Relaxed structures from a DFT study of Cd on Hf's site in HfO2 (Pca21)

They can include metastable forms and reference structures, such as a clean host or a free molecule. Learned potentials proposed many of the starting structures, and made any amorphous part.

A periodic cell (CdHf31O64), relaxed in HSE06:
96
Lattice="10.4923 0 0 5.2462 -10.0601 0 5.2462 0 -10.1175" pbc="T T T"
Hf 15.945 -9.019 -10.083
Cd 10.583 -8.85 -10.067
Hf 18.541 -6.196 -10.108
Hf 10.612 -3.818 -10.086
Hf 15.941 -3.826 -10.095
Hf 13.293 -1.186 -10.094
Hf 8.004 -1.12 -10.11
Hf 13.242 -5.934 -9.948
O 14.48 -9.842 -8.85
O 11.838 -0.214 -8.853
O 19.643 -9.918 -8.789
O 17.131 -5.208 -8.83
O 11.857 -5.12 -8.767
O 9.25 -4.826 -8.84
O 14.529 -4.784 -8.823
O 6.673 -0.233 -8.772
O 16.43 -7.893 -8.322
O 8.564 -7.187 -8.295
O 13.831 -7.123 -8.271
O 5.944 -2.855 -8.284
O 11.174 -2.828 -8.259
O 8.571 -2.164 -8.298
O 13.818 -2.175 -8.262
O 11.284 -7.782 -8.19
Hf 12.922 -8.855 -7.576
Hf 18.193 -8.896 -7.592
Hf 15.583 -6.205 -7.554
Hf 7.686 -3.833 -7.566
Hf 10.279 -1.155 -7.565
Hf 5.083 -1.128 -7.592
Hf 10.298 -6.183 -7.546
Hf 12.925 -3.785 -7.495
O 9.1 -9.833 -6.299
O 14.336 -9.843 -6.307
O 6.454 -5.198 -6.297
O 11.691 -5.194 -6.271
O 9.066 -4.806 -6.293
O 14.33 -4.823 -6.306
O 6.459 -0.164 -6.287
O 11.715 -0.178 -6.336
O 7.16 -7.883 -5.77
O 9.787 -7.163 -5.759
O 4.538 -2.156 -5.761
O 9.777 -2.139 -5.76
O 12.43 -7.891 -5.712
O 15.049 -7.17 -5.745
O 7.155 -2.838 -5.748
O 12.395 -2.847 -5.717
Hf 10.672 -8.852 -5.05
Hf 15.908 -8.879 -5.052
Hf 8.019 -6.193 -5.05
Hf 13.301 -1.156 -5.074
Hf 13.284 -6.184 -5.045
Hf 5.412 -3.845 -5.038
Hf 10.633 -3.819 -5.029
Hf 8.037 -1.147 -5.032
O 9.279 -9.879 -3.807
O 14.536 -9.851 -3.788
O 6.659 -5.203 -3.764
O 11.874 -5.209 -3.771
O 9.264 -4.818 -3.78
O 14.499 -4.82 -3.786
O 6.647 -0.175 -3.766
O 11.892 -0.195 -3.838
O 8.622 -7.204 -3.312
O 13.816 -7.192 -3.25
O 6.01 -7.883 -3.19
O 11.175 -7.878 -3.222
O 5.949 -2.876 -3.207
O 11.173 -2.848 -3.204
O 3.325 -2.152 -3.24
O 8.574 -2.166 -3.234
Hf 7.772 -8.954 -2.635
Hf 10.324 -6.151 -2.599
Hf 12.942 -8.881 -2.514
Hf 5.052 -6.198 -2.514
Hf 7.697 -3.838 -2.506
Hf 12.933 -3.826 -2.519
Hf 5.083 -1.18 -2.519
Hf 10.33 -1.115 -2.473
O 14.218 -9.964 -1.32
O 9.148 -9.898 -1.293
O 3.821 -4.77 -1.255
O 1.342 -0.117 -1.316
O 6.456 -5.251 -1.199
O 11.674 -5.245 -1.243
O 9.111 -4.854 -1.243
O 6.467 -0.235 -1.246
O 8.054 -7.735 -0.813
O 9.468 -7.378 -0.755
O 4.482 -7.095 -0.77
O 12.273 -7.853 -0.721
O 7.177 -2.915 -0.668
O 1.919 -2.847 -0.704
O 4.544 -2.138 -0.688
O 9.807 -2.149 -0.682

A periodic cell (CdHf31O64, charge -2), relaxed in HSE06:
96
Lattice="10.4923 0 0 5.2462 -10.0601 0 5.2462 0 -10.1175" pbc="T T T"
Cd 10.634 -8.825 -10.071
Hf 15.913 -3.863 -10.1
Hf 13.283 -1.171 -10.105
O 14.511 -9.874 -8.859
O 11.888 -5.235 -8.856
O 9.261 -4.832 -8.857
O 11.858 -0.212 -8.866
O 19.675 -9.927 -8.81
O 17.135 -5.233 -8.843
O 14.52 -4.848 -8.847
O 6.688 -0.266 -8.771
O 16.446 -7.906 -8.295
O 8.573 -7.194 -8.298
O 13.829 -7.217 -8.323
O 5.938 -2.882 -8.283
O 11.199 -2.875 -8.3
O 8.588 -2.191 -8.297
O 13.825 -2.214 -8.298
O 11.225 -7.885 -8.035
Hf 12.925 -8.899 -7.573
Hf 18.205 -8.913 -7.616
Hf 10.31 -6.207 -7.564
Hf 15.567 -6.211 -7.594
Hf 7.69 -3.86 -7.59
Hf 12.943 -3.874 -7.584
Hf 5.078 -1.152 -7.604
Hf 10.31 -1.181 -7.604
O 11.725 -0.203 -6.351
O 9.097 -9.858 -6.304
O 14.344 -9.886 -6.331
O 6.454 -5.226 -6.319
O 11.708 -5.226 -6.307
O 9.075 -4.836 -6.313
O 14.331 -4.846 -6.324
O 6.46 -0.208 -6.281
O 7.182 -7.897 -5.788
O 15.042 -7.201 -5.791
O 7.171 -2.866 -5.771
O 12.418 -2.869 -5.764
O 4.544 -2.168 -5.772
O 9.798 -2.172 -5.779
O 12.468 -7.939 -5.668
O 9.801 -7.17 -5.725
Hf 10.673 -8.878 -5.051
Hf 15.924 -8.897 -5.081
Hf 5.42 -3.855 -5.056
Hf 13.295 -1.17 -5.058
Hf 8.04 -6.213 -5.041
Hf 13.297 -6.21 -5.043
Hf 10.662 -3.851 -5.041
Hf 8.048 -1.175 -5.049
O 9.285 -9.877 -3.792
O 14.537 -9.862 -3.814
O 6.677 -5.196 -3.797
O 11.908 -5.218 -3.786
O 9.289 -4.84 -3.786
O 14.531 -4.843 -3.797
O 6.664 -0.196 -3.773
O 11.893 -0.176 -3.837
O 5.952 -7.873 -3.296
O 8.587 -7.203 -3.257
O 8.581 -2.186 -3.273
O 11.183 -7.9 -3.22
O 13.815 -7.193 -3.248
O 11.188 -2.857 -3.235
O 5.944 -2.85 -3.249
O 3.321 -2.162 -3.243
Hf 7.675 -8.89 -2.512
Hf 12.953 -8.892 -2.519
Hf 5.074 -6.213 -2.508
Hf 10.319 -6.207 -2.523
Hf 7.698 -3.848 -2.525
Hf 12.936 -3.841 -2.514
Hf 5.076 -1.158 -2.516
Hf 10.329 -1.146 -2.496
O 14.228 -9.994 -1.343
O 9.105 -9.836 -1.262
O 6.452 -5.18 -1.272
O 11.713 -5.226 -1.265
O 3.836 -4.761 -1.271
O 9.078 -4.838 -1.265
O 1.322 -0.3 -1.331
O 6.427 -0.179 -1.257
O 7.235 -7.815 -0.821
O 4.487 -7.074 -0.775
O 12.419 -7.91 -0.701
O 9.833 -7.162 -0.698
O 1.927 -2.893 -0.676
O 7.152 -2.852 -0.725
O 9.793 -2.194 -0.707
O 4.538 -2.144 -0.708
Hf 10.648 -8.885 -0.001
Hf 8.032 -6.211 -0.008
Hf 13.306 -6.203 -0.012
Hf 5.399 -3.851 -0.004
Hf 2.763 -1.143 -0.006

A periodic cell (CdHf31O64, charge -1, net moment 1 μB), relaxed in HSE06:
96
Lattice="10.4923 0 0 5.2462 -10.0601 0 5.2462 0 -10.1175" pbc="T T T"
Cd 10.629 -8.856 -10.071
Hf 15.901 -8.925 -10.116
Hf 13.3 -6.07 -10.064
Hf 10.638 -3.846 -10.113
Hf 15.937 -3.848 -10.107
Hf 13.28 -1.178 -10.108
O 14.501 -9.867 -8.864
O 9.265 -4.834 -8.855
O 11.847 -0.209 -8.873
O 19.664 -9.927 -8.812
O 11.887 -5.2 -8.829
O 17.143 -5.23 -8.845
O 14.531 -4.828 -8.845
O 6.681 -0.256 -8.787
O 16.438 -7.905 -8.308
O 8.569 -7.196 -8.298
O 13.825 -7.176 -8.293
O 5.943 -2.877 -8.288
O 11.192 -2.863 -8.296
O 8.579 -2.185 -8.305
O 13.821 -2.204 -8.292
O 11.234 -7.866 -8.077
Hf 12.928 -8.884 -7.581
Hf 18.198 -8.912 -7.614
Hf 10.306 -6.204 -7.558
Hf 15.576 -6.217 -7.578
Hf 7.694 -3.857 -7.585
Hf 12.934 -3.845 -7.551
Hf 10.299 -1.175 -7.6
Hf 5.081 -1.147 -7.609
O 11.722 -0.203 -6.355
O 9.1 -9.855 -6.312
O 14.346 -9.873 -6.33
O 6.457 -5.224 -6.316
O 11.703 -5.223 -6.296
O 9.072 -4.833 -6.308
O 14.333 -4.842 -6.323
O 6.466 -0.202 -6.294
O 7.173 -7.902 -5.779
O 15.049 -7.191 -5.765
O 7.166 -2.865 -5.766
O 12.407 -2.871 -5.753
O 4.544 -2.171 -5.778
O 9.792 -2.169 -5.781
O 12.46 -7.932 -5.682
O 9.796 -7.173 -5.733
Hf 10.677 -8.878 -5.061
Hf 15.915 -8.9 -5.077
Hf 5.417 -3.859 -5.059
Hf 8.045 -1.171 -5.054
Hf 13.3 -1.178 -5.081
Hf 8.032 -6.215 -5.049
Hf 13.29 -6.205 -5.044
Hf 10.648 -3.851 -5.038
O 11.893 -0.197 -3.855
O 9.278 -9.884 -3.806
O 14.532 -9.864 -3.812
O 6.66 -5.212 -3.79
O 11.889 -5.227 -3.781
O 9.274 -4.846 -3.786
O 14.515 -4.837 -3.799
O 6.653 -0.201 -3.781
O 8.583 -7.214 -3.27
O 8.577 -2.187 -3.269
O 5.972 -7.899 -3.242
O 11.174 -7.903 -3.224
O 13.817 -7.195 -3.239
O 5.941 -2.868 -3.24
O 11.18 -2.864 -3.227
O 3.317 -2.166 -3.249
Hf 7.717 -8.95 -2.598
Hf 12.942 -8.896 -2.526
Hf 5.071 -6.212 -2.523
Hf 10.311 -6.204 -2.547
Hf 7.694 -3.849 -2.531
Hf 12.934 -3.849 -2.525
Hf 5.076 -1.177 -2.523
Hf 10.319 -1.144 -2.493
O 14.217 -9.986 -1.34
O 9.106 -9.856 -1.281
O 11.698 -5.248 -1.258
O 3.839 -4.786 -1.274
O 9.102 -4.817 -1.262
O 1.32 -0.25 -1.342
O 6.429 -0.195 -1.261
O 6.474 -5.221 -1.248
O 7.417 -7.84 -0.772
O 4.538 -7.094 -0.757
O 12.381 -7.891 -0.709
O 9.699 -7.222 -0.714
O 1.932 -2.886 -0.695
O 7.158 -2.877 -0.719
O 4.54 -2.151 -0.709
O 9.8 -2.175 -0.698
Hf 13.312 -6.208 -0.002
Hf 2.763 -1.141 -0.009

A periodic cell (CdHf31O64, charge +2), relaxed in HSE06:
96
Lattice="10.4923 0 0 5.2462 -10.0601 0 5.2462 0 -10.1175" pbc="T T T"
Hf 15.961 -9.02 -10.089
Hf 18.479 -6.206 -10.06
Hf 10.627 -3.837 -10.083
Hf 15.923 -3.818 -10.1
Hf 13.301 -1.179 -10.094
Cd 10.617 -8.841 -9.992
Hf 13.25 -5.931 -9.961
O 14.479 -9.839 -8.857
O 6.613 -0.177 -8.85
O 19.636 -9.921 -8.77
O 17.124 -5.198 -8.824
O 11.842 -5.146 -8.767
O 9.226 -4.8 -8.823
O 14.524 -4.782 -8.817
O 11.836 -0.217 -8.849
O 16.44 -7.875 -8.343
O 8.575 -7.196 -8.294
O 13.817 -7.125 -8.272
O 5.936 -2.836 -8.292
O 11.142 -2.844 -8.261
O 13.788 -2.178 -8.263
O 8.52 -2.104 -8.298
O 11.268 -7.815 -8.247
Hf 12.979 -8.859 -7.58
Hf 18.18 -8.899 -7.573
Hf 7.67 -3.815 -7.559
Hf 5.023 -1.158 -7.564
Hf 10.288 -1.155 -7.558
Hf 15.574 -6.203 -7.546
Hf 10.268 -6.133 -7.539
Hf 12.91 -3.796 -7.49
O 9.083 -9.844 -6.283
O 14.33 -9.833 -6.303
O 6.447 -5.192 -6.302
O 11.677 -5.189 -6.266
O 9.067 -4.809 -6.3
O 14.318 -4.826 -6.296
O 6.475 -0.171 -6.348
O 11.702 -0.175 -6.319
O 7.147 -7.877 -5.762
O 12.392 -7.85 -5.813
O 9.773 -7.177 -5.791
O 4.526 -2.159 -5.756
O 9.768 -2.139 -5.762
O 15.03 -7.184 -5.746
O 7.149 -2.842 -5.743
O 12.387 -2.847 -5.721
Hf 10.664 -8.861 -5.077
Hf 8.019 -6.191 -5.053
Hf 13.284 -1.167 -5.051
Hf 15.909 -8.879 -5.034
Hf 13.282 -6.173 -5.039
Hf 5.409 -3.845 -5.035
Hf 10.633 -3.808 -5.019
Hf 8.035 -1.156 -5.036
O 9.286 -9.878 -3.81
O 14.525 -9.855 -3.779
O 6.65 -5.218 -3.764
O 11.881 -5.205 -3.765
O 9.262 -4.816 -3.781
O 14.505 -4.824 -3.773
O 6.641 -0.169 -3.8
O 11.892 -0.198 -3.805
O 11.199 -7.864 -3.265
O 8.633 -7.203 -3.321
O 6.018 -7.889 -3.178
O 13.842 -7.202 -3.248
O 5.962 -2.881 -3.214
O 11.188 -2.849 -3.195
O 3.329 -2.159 -3.229
O 8.584 -2.15 -3.217
Hf 7.802 -8.938 -2.629
Hf 5.093 -6.2 -2.554
Hf 10.331 -6.15 -2.601
Hf 12.942 -8.879 -2.529
Hf 7.702 -3.836 -2.502
Hf 12.935 -3.839 -2.512
Hf 5.097 -1.185 -2.536
Hf 10.33 -1.116 -2.476
O 9.17 -9.912 -1.298
O 14.28 -9.884 -1.278
O 6.498 -0.242 -1.262
O 1.343 -0.078 -1.286
O 6.464 -5.252 -1.21
O 11.668 -5.249 -1.23
O 3.825 -4.9 -1.224
O 9.116 -4.845 -1.243
O 8.068 -7.741 -0.812
O 9.48 -7.378 -0.755
O 12.293 -7.857 -0.734
O 4.579 -7.116 -0.688
O 1.932 -2.864 -0.707
O 7.185 -2.92 -0.654
O 4.536 -2.177 -0.712
O 9.815 -2.127 -0.684
Hf 2.795 -1.142 -0.033

A periodic cell (CdHf31O64, charge +2), relaxed in DD-RSH-CAM:
96
Lattice="10.4923 0 0 5.2462 -10.0601 0 5.2462 0 -10.1175" pbc="T T T"
Hf 15.957 -9.014 -10.078
Hf 10.63 -3.833 -10.072
Hf 15.922 -3.814 -10.09
Hf 13.299 -1.18 -10.086
Cd 10.617 -8.845 -9.991
Hf 18.459 -6.207 -10.043
Hf 13.254 -5.936 -9.951
O 14.484 -9.847 -8.853
O 19.634 -9.933 -8.76
O 17.13 -5.185 -8.819
O 11.853 -5.136 -8.764
O 9.232 -4.807 -8.821
O 14.532 -4.798 -8.815
O 6.617 -0.164 -8.843
O 11.838 -0.205 -8.847
O 16.451 -7.861 -8.354
O 11.288 -7.793 -8.277
O 8.584 -7.202 -8.303
O 13.829 -7.139 -8.284
O 5.943 -2.82 -8.303
O 11.151 -2.83 -8.273
O 13.799 -2.198 -8.28
O 8.528 -2.115 -8.306
Hf 12.979 -8.86 -7.567
Hf 18.182 -8.897 -7.568
Hf 7.667 -3.807 -7.552
Hf 5.02 -1.161 -7.554
Hf 10.285 -1.158 -7.553
Hf 15.573 -6.206 -7.535
Hf 10.265 -6.127 -7.527
Hf 12.909 -3.794 -7.48
O 9.074 -9.853 -6.276
O 14.321 -9.844 -6.296
O 6.434 -5.183 -6.294
O 11.663 -5.173 -6.261
O 9.05 -4.825 -6.299
O 14.301 -4.842 -6.291
O 6.46 -0.154 -6.337
O 11.69 -0.162 -6.321
O 7.133 -7.866 -5.777
O 12.376 -7.837 -5.824
O 9.758 -7.192 -5.807
O 15.018 -7.196 -5.755
O 7.138 -2.83 -5.755
O 4.512 -2.174 -5.772
O 9.753 -2.154 -5.779
O 12.37 -2.827 -5.737
Hf 10.657 -8.857 -5.062
Hf 15.909 -8.876 -5.026
Hf 8.018 -6.2 -5.043
Hf 13.277 -6.181 -5.027
Hf 5.407 -3.839 -5.029
Hf 10.632 -3.805 -5.012
Hf 8.034 -1.16 -5.027
Hf 13.284 -1.169 -5.042
O 9.294 -9.889 -3.797
O 14.534 -9.866 -3.777
O 6.656 -5.211 -3.759
O 11.89 -5.196 -3.758
O 9.27 -4.825 -3.779
O 14.517 -4.832 -3.767
O 6.651 -0.16 -3.793
O 11.902 -0.188 -3.81
O 11.22 -7.847 -3.28
O 8.648 -7.217 -3.333
O 13.86 -7.217 -3.254
O 6.032 -7.88 -3.183
O 5.974 -2.869 -3.226
O 11.202 -2.837 -3.208
O 3.34 -2.173 -3.241
O 8.597 -2.164 -3.23
Hf 7.81 -8.945 -2.63
Hf 5.102 -6.197 -2.557
Hf 10.334 -6.15 -2.599
Hf 12.945 -8.88 -2.519
Hf 7.704 -3.832 -2.495
Hf 12.935 -3.836 -2.504
Hf 5.098 -1.19 -2.525
Hf 10.334 -1.116 -2.473
O 9.166 -9.923 -1.289
O 14.276 -9.896 -1.278
O 6.491 -0.231 -1.255
O 1.348 -0.082 -1.293
O 6.459 -5.244 -1.203
O 11.656 -5.234 -1.229
O 3.821 -4.927 -1.221
O 9.106 -4.85 -1.238
O 8.088 -7.727 -0.83
O 9.486 -7.379 -0.771
O 12.289 -7.849 -0.745
O 4.578 -7.11 -0.682
O 1.921 -2.856 -0.717
O 7.171 -2.904 -0.671
O 4.518 -2.199 -0.727
O 9.803 -2.139 -0.7
Hf 2.791 -1.149 -0.024

A periodic cell (CdHf31O64, charge +1, net moment 1 μB), relaxed in DD-RSH-CAM:
96
Lattice="10.4923 0 0 5.2462 -10.0601 0 5.2462 0 -10.1175" pbc="T T T"
Hf 15.957 -9.003 -10.075
Cd 10.522 -8.83 -10.06
Hf 18.534 -6.191 -10.108
Hf 10.623 -3.838 -10.083
Hf 15.94 -3.821 -10.088
Hf 13.284 -1.191 -10.09
Hf 13.256 -5.922 -9.958
O 14.483 -9.835 -8.851
O 19.67 -9.951 -8.765
O 17.144 -5.185 -8.825
O 11.861 -5.127 -8.772
O 9.254 -4.832 -8.837
O 14.539 -4.785 -8.827
O 6.696 -0.303 -8.756
O 11.852 -0.194 -8.841
O 16.446 -7.873 -8.331
O 8.586 -7.213 -8.321
O 13.844 -7.104 -8.278
O 5.939 -2.838 -8.282
O 11.154 -2.821 -8.275
O 13.79 -2.2 -8.264
O 8.537 -2.127 -8.323
O 11.313 -7.816 -8.239
Hf 18.191 -8.889 -7.567
Hf 10.294 -6.2 -7.556
Hf 7.685 -3.826 -7.556
Hf 10.283 -1.146 -7.556
Hf 12.971 -8.773 -7.529
Hf 15.594 -6.192 -7.548
Hf 12.901 -3.805 -7.48
Hf 4.992 -1.192 -7.519
O 9.06 -9.866 -6.271
O 14.331 -9.851 -6.294
O 6.449 -5.189 -6.295
O 11.672 -5.193 -6.275
O 9.057 -4.835 -6.303
O 14.323 -4.83 -6.305
O 6.455 -0.162 -6.337
O 11.687 -0.165 -6.308
O 7.145 -7.869 -5.775
O 9.773 -7.2 -5.8
O 15.031 -7.191 -5.771
O 7.139 -2.826 -5.762
O 9.746 -2.166 -5.796
O 12.42 -7.877 -5.733
O 12.371 -2.84 -5.728
O 4.503 -2.177 -5.741
Hf 10.663 -8.86 -5.058
Hf 15.902 -8.865 -5.02
Hf 8.024 -6.199 -5.044
Hf 13.286 -6.177 -5.037
Hf 5.42 -3.853 -5.023
Hf 10.627 -3.819 -5.027
Hf 8.039 -1.155 -5.031
Hf 13.264 -1.166 -5.029
O 9.284 -9.878 -3.8
O 14.541 -9.864 -3.778
O 6.666 -5.194 -3.769
O 11.883 -5.201 -3.772
O 9.275 -4.832 -3.784
O 14.505 -4.83 -3.785
O 6.649 -0.165 -3.784
O 11.898 -0.181 -3.784
O 11.192 -7.867 -3.257
O 8.641 -7.213 -3.323
O 13.837 -7.205 -3.276
O 6.025 -7.867 -3.179
O 5.966 -2.864 -3.225
O 11.183 -2.827 -3.224
O 8.592 -2.174 -3.246
O 3.329 -2.147 -3.221
Hf 7.791 -8.93 -2.615
Hf 10.341 -6.154 -2.599
Hf 12.944 -8.874 -2.514
Hf 5.049 -6.196 -2.505
Hf 7.703 -3.837 -2.507
Hf 12.933 -3.826 -2.517
Hf 5.103 -1.173 -2.531
Hf 10.319 -1.122 -2.457
O 14.214 -9.965 -1.31
O 9.171 -9.899 -1.303
O 3.817 -4.767 -1.253
O 6.461 -5.248 -1.202
O 11.674 -5.229 -1.242
O 9.112 -4.852 -1.249
O 6.47 -0.225 -1.248
O 1.346 -0.084 -1.224
O 8.082 -7.722 -0.814
O 9.484 -7.37 -0.759
O 4.463 -7.088 -0.785
O 12.266 -7.837 -0.745
O 7.171 -2.906 -0.681
O 1.906 -2.836 -0.723
O 4.553 -2.156 -0.707
O 9.795 -2.156 -0.686
Hf 2.84 -1.165 -0.058

A periodic cell (CdHf31O64), relaxed in DD-RSH-CAM:
96
Lattice="10.4923 0 0 5.2462 -10.0601 0 5.2462 0 -10.1175" pbc="T T T"
Hf 15.94 -9.011 -10.072
Cd 10.562 -8.856 -10.056
Hf 18.54 -6.2 -10.1
Hf 10.613 -3.817 -10.078
Hf 15.941 -3.823 -10.087
Hf 13.288 -1.191 -10.085
Hf 8.002 -1.12 -10.102
Hf 13.246 -5.94 -9.939
O 11.843 -0.202 -8.85
O 14.486 -9.853 -8.845
O 19.644 -9.931 -8.776
O 17.145 -5.197 -8.826
O 11.873 -5.105 -8.764
O 9.265 -4.84 -8.836
O 14.542 -4.799 -8.823
O 6.678 -0.227 -8.764
O 16.44 -7.882 -8.331
O 8.575 -7.2 -8.306
O 13.845 -7.137 -8.284
O 5.953 -2.844 -8.295
O 11.182 -2.814 -8.271
O 8.58 -2.178 -8.312
O 13.828 -2.193 -8.278
O 11.301 -7.764 -8.217
Hf 18.191 -8.894 -7.582
Hf 12.919 -8.85 -7.569
Hf 7.687 -3.83 -7.558
Hf 10.277 -1.156 -7.558
Hf 5.081 -1.134 -7.581
Hf 10.303 -6.188 -7.542
Hf 15.583 -6.209 -7.547
Hf 12.926 -3.784 -7.488
O 14.323 -9.853 -6.302
O 9.086 -9.845 -6.289
O 6.443 -5.189 -6.294
O 11.679 -5.183 -6.267
O 9.055 -4.817 -6.291
O 14.319 -4.834 -6.304
O 6.445 -0.151 -6.281
O 11.702 -0.167 -6.333
O 7.149 -7.87 -5.779
O 9.777 -7.178 -5.776
O 15.039 -7.182 -5.757
O 7.144 -2.824 -5.761
O 4.525 -2.171 -5.773
O 9.764 -2.152 -5.772
O 12.416 -7.877 -5.727
O 12.382 -2.833 -5.731
Hf 13.299 -1.16 -5.063
Hf 15.906 -8.877 -5.043
Hf 10.669 -8.848 -5.04
Hf 8.019 -6.197 -5.044
Hf 13.283 -6.188 -5.038
Hf 5.412 -3.843 -5.031
Hf 10.631 -3.815 -5.022
Hf 8.036 -1.148 -5.023
O 9.286 -9.886 -3.796
O 14.548 -9.863 -3.782
O 6.671 -5.192 -3.762
O 11.882 -5.201 -3.767
O 9.276 -4.828 -3.779
O 14.508 -4.83 -3.782
O 6.658 -0.163 -3.759
O 11.905 -0.181 -3.837
O 8.636 -7.216 -3.327
O 13.827 -7.205 -3.265
O 6.022 -7.871 -3.198
O 11.188 -7.863 -3.235
O 5.959 -2.863 -3.221
O 11.183 -2.835 -3.217
O 3.334 -2.163 -3.249
O 8.584 -2.179 -3.247
Hf 7.778 -8.953 -2.628
Hf 10.328 -6.149 -2.594
Hf 12.942 -8.875 -2.502
Hf 5.05 -6.202 -2.507
Hf 7.698 -3.836 -2.501
Hf 12.934 -3.824 -2.51
Hf 5.083 -1.183 -2.506
Hf 10.331 -1.12 -2.464
O 14.208 -9.977 -1.316
O 9.14 -9.906 -1.284
O 3.813 -4.778 -1.25
O 1.336 -0.111 -1.315
O 6.449 -5.246 -1.193
O 11.667 -5.23 -1.24
O 9.1 -4.86 -1.24
O 6.456 -0.22 -1.24
O 8.077 -7.724 -0.826
O 9.471 -7.378 -0.768
O 4.466 -7.109 -0.788
O 12.266 -7.844 -0.731
O 7.164 -2.9 -0.686
O 1.908 -2.833 -0.714
O 4.535 -2.152 -0.701
O 9.797 -2.159 -0.691

A periodic cell (CdHf31O64, charge -1, net moment 1 μB), relaxed in DD-RSH-CAM:
96
Lattice="10.4923 0 0 5.2462 -10.0601 0 5.2462 0 -10.1175" pbc="T T T"
Cd 10.581 -8.875 -10.057
Hf 15.892 -8.884 -10.111
Hf 18.566 -6.207 -10.116
Hf 13.338 -6.05 -10.061
Hf 10.643 -3.842 -10.112
Hf 15.946 -3.837 -10.103
Hf 13.265 -1.181 -10.096
O 14.507 -9.868 -8.866
O 9.282 -4.842 -8.854
O 11.851 -0.192 -8.872
O 19.653 -9.947 -8.796
O 11.907 -5.184 -8.835
O 17.161 -5.214 -8.844
O 14.55 -4.835 -8.842
O 6.686 -0.247 -8.784
O 16.452 -7.891 -8.311
O 8.583 -7.206 -8.31
O 13.836 -7.195 -8.329
O 5.957 -2.867 -8.298
O 11.203 -2.846 -8.319
O 8.589 -2.192 -8.318
O 13.829 -2.219 -8.303
O 11.244 -7.86 -8.078
Hf 12.926 -8.883 -7.574
Hf 18.198 -8.91 -7.605
Hf 10.312 -6.209 -7.554
Hf 15.582 -6.218 -7.574
Hf 7.702 -3.852 -7.578
Hf 5.083 -1.152 -7.602
Hf 10.3 -1.172 -7.603
Hf 12.933 -3.842 -7.547
O 11.712 -0.189 -6.358
O 9.093 -9.867 -6.304
O 14.338 -9.884 -6.329
O 6.448 -5.214 -6.316
O 11.69 -5.212 -6.297
O 14.322 -4.855 -6.325
O 9.063 -4.846 -6.304
O 6.458 -0.192 -6.292
O 7.165 -7.895 -5.78
O 15.038 -7.2 -5.783
O 7.158 -2.855 -5.776
O 12.394 -2.863 -5.767
O 4.534 -2.184 -5.793
O 9.781 -2.18 -5.797
O 12.449 -7.923 -5.69
O 9.786 -7.184 -5.741
Hf 10.676 -8.875 -5.055
Hf 15.906 -8.897 -5.078
Hf 5.417 -3.855 -5.057
Hf 8.045 -1.173 -5.05
Hf 13.298 -1.188 -5.081
Hf 8.034 -6.219 -5.036
Hf 13.284 -6.206 -5.04
Hf 10.643 -3.849 -5.03
O 11.898 -0.188 -3.87
O 9.281 -9.893 -3.803
O 14.541 -9.875 -3.809
O 6.665 -5.197 -3.793
O 11.903 -5.212 -3.782
O 9.285 -4.862 -3.78
O 14.521 -4.843 -3.803
O 6.659 -0.191 -3.779
O 8.588 -7.223 -3.265
O 13.828 -7.201 -3.252
O 5.948 -2.854 -3.251
O 3.327 -2.168 -3.261
O 8.586 -2.2 -3.285
O 5.98 -7.89 -3.246
O 11.184 -7.892 -3.232
O 11.189 -2.853 -3.237
Hf 7.712 -8.966 -2.624
Hf 12.941 -8.893 -2.521
Hf 5.067 -6.206 -2.523
Hf 10.317 -6.212 -2.521
Hf 7.698 -3.847 -2.533
Hf 12.937 -3.842 -2.52
Hf 5.077 -1.175 -2.511
Hf 10.316 -1.153 -2.483
O 1.315 -0.248 -1.356
O 14.199 -10.002 -1.34
O 9.071 -9.825 -1.268
O 6.487 -5.226 -1.251
O 11.711 -5.224 -1.261
O 3.844 -4.783 -1.276
O 9.107 -4.801 -1.261
O 6.404 -0.165 -1.261
O 7.314 -7.818 -0.789
O 4.542 -7.086 -0.771
O 12.397 -7.882 -0.718
O 9.733 -7.188 -0.71
O 1.925 -2.869 -0.706
O 7.143 -2.861 -0.741
O 9.793 -2.177 -0.701
O 4.53 -2.146 -0.72
Hf 2.757 -1.133 -0.002
